Computed properties of AuInSbCl (Pmn21)

AuInSbCl was built from AuInPCl (Pmn21; itself made from SnS by substitution) by replacing P by Sb.

Method
PBE+D3(BJ): plane-wave DFT (VASP), gave the structure

Computing times, on virtual CPUs of a shared server
Method | k-points | One run
PBE+D3(BJ) (VASP) | 9×4×8 | 3.5 min on 2 CPUs
One run is the wall time to compute the 8-atom cell from scratch, at fixed geometry with those k-points, plus any analysis of its bands, orbitals and charges, which differs between methods.

The cell's proportions changed by 43% as it relaxed. A machine-learned potential finds that this structure, once disturbed, distorts and gains at least 17 meV per atom. The density of states is a broadened average over interpolated bands, and can be 20% or more from the value at the Fermi level itself.

Structure
The crystal is orthorhombic (Pmn21). Its primitive cell in POSCAR format:
AuInSbCl
1.0
3.3791 0 0
0 9.8287 0
0 0 5.7777
Sb Cl In Au
2 2 2 2
Direct
0 0.4094 0.0625
0.5 0.5906 0.5625
0.5 0.0598 0.9462
0 0.9402 0.4462
0.5 0.282 0.6691
0 0.718 0.1691
0 0.1846 0.3223
0.5 0.8154 0.8223

Properties
Property | PBE+D3(BJ)
Formation energy (eV/atom) | −0.215
Volume per atom (Å³) | 23.99
Density of states at E_F (states/eV per atom) | 0.37

It has no band gap in PBE+D3(BJ).